Orthorhombic MgPb2Zn2S5 from first principles

MgPb2Zn2S5 was derived from MgPb2Hg2S5 (Imm2; itself made from PbS by substitution) by replacing Hg by Zn.

Method
VASP relaxed the cell in PBEsol, with PBE PAW potentials (Mg, S, Zn, Pb_d), a 450 eV cutoff, Gaussian smearing of 0.1 eV.

Computing times, on virtual CPUs of a shared server
Method | k-points | One run
PBEsol (VASP) | 8×8×8 | 2.8 min on 4 CPUs
One run is the wall time to compute the 10-atom cell from scratch, at fixed geometry with those k-points, plus any analysis of its bands, orbitals and charges, which differs between methods.

A machine-learned potential finds that this structure, once disturbed, distorts and gains at least 98 meV per atom. The density of states is a broadened average over interpolated bands, and can be 20% or more from the value at the Fermi level itself. The formation energy's elemental references include the S8 molecule.

Structure
{"space_group": "Imm2 (No. 44)", "abc_angstrom": [3.811, 5.597, 19.331], "angles": [90, 90, 90], "sites": [["Mg", "2a", 0, 0, 0.4037], ["S", "2b", 0, 0.5, 0.0014], ["S", "2b", 0, 0.5, 0.3775], ["S", "2b", 0.5, 0, 0.3154], ["S", "2b", 0, 0.5, 0.1867], ["S", "2b", 0.5, 0, 0.0979], ["Zn", "2a", 0, 0, 0.8076], ["Zn", "2a", 0, 0, 0.6061], ["Pb", "2a", 0, 0, 0.9968], ["Pb", "2a", 0, 0, 0.2068]]}

Properties
Method | Formation energy (eV/atom) | Volume per atom (Å³) | Density of states at E_F (states/eV per atom)
PBEsol | −0.608 | 20.61 | 0.05

It has no band gap in PBEsol. The machine-learned potential SevenNet-l3i5 has no result, as its cell changes shape by over a third as it relaxes.